Relaxed structures: Ni2MnGa

A uniaxial stress strained Ni2MnGa along [100]. Positive strain is tensile. Indices refer to the conventional cell of the ordered crystal (I4/mmm). On the tetragonal axes of the simpler crystal in which Mn and Ga aren't told apart, [100] is of the type <110>. The atoms and the rest of the lattice relaxed, so that the only stress is the imposed one.

Ni2MnGa (I4/mmm), -3% uniaxial strain along [100], spin-polarized, relaxed in PBEsol:
{"group": "Immm", "cell": {"a": 3.619, "b": 3.745, "c": 6.8}, "sites": [["Ga", "2a", 0, 0, 0], ["Mn", "2c", 0, 0, 0.5], ["Ni", "4j", 0, 0.5, 0.2508]]}

Ni2MnGa (I4/mmm), -1.5% uniaxial strain along [100], spin-polarized, relaxed in PBEsol:
{"group": "Immm", "cell": {"a": 3.675, "b": 3.735, "c": 6.734}, "sites": [["Ga", "2a", 0, 0, 0], ["Mn", "2c", 0, 0, 0.5], ["Ni", "4j", 0, 0.5, 0.2504]]}

Ni2MnGa (I4/mmm), +1.5% uniaxial strain along [100], spin-polarized, relaxed in PBEsol:
{"group": "Immm", "cell": {"a": 3.733, "b": 3.787, "c": 6.589}, "sites": [["Ga", "2a", 0, 0, 0], ["Mn", "2c", 0, 0, 0.5], ["Ni", "4j", 0, 0.5, 0.2505]]}

Ni2MnGa (I4/mmm), +3% uniaxial strain along [100], spin-polarized, relaxed in PBEsol:
{"group": "Immm", "cell": {"a": 3.751, "b": 3.843, "c": 6.49}, "sites": [["Ga", "2a", 0, 0, 0], ["Mn", "2c", 0, 0, 0.5], ["Ni", "4j", 0, 0.5, 0.2511]]}

Ni2MnGa (I4/mmm), +3% uniaxial strain along [100], other dimensions held, spin-polarized, relaxed in PBEsol:
{"group": "Immm", "cell": {"a": 3.731, "b": 3.843, "c": 6.663}, "sites": [["Ga", "2a", 0, 0, 0], ["Mn", "2c", 0, 0, 0.5], ["Ni", "4j", 0, 0.5, 0.2512]]}
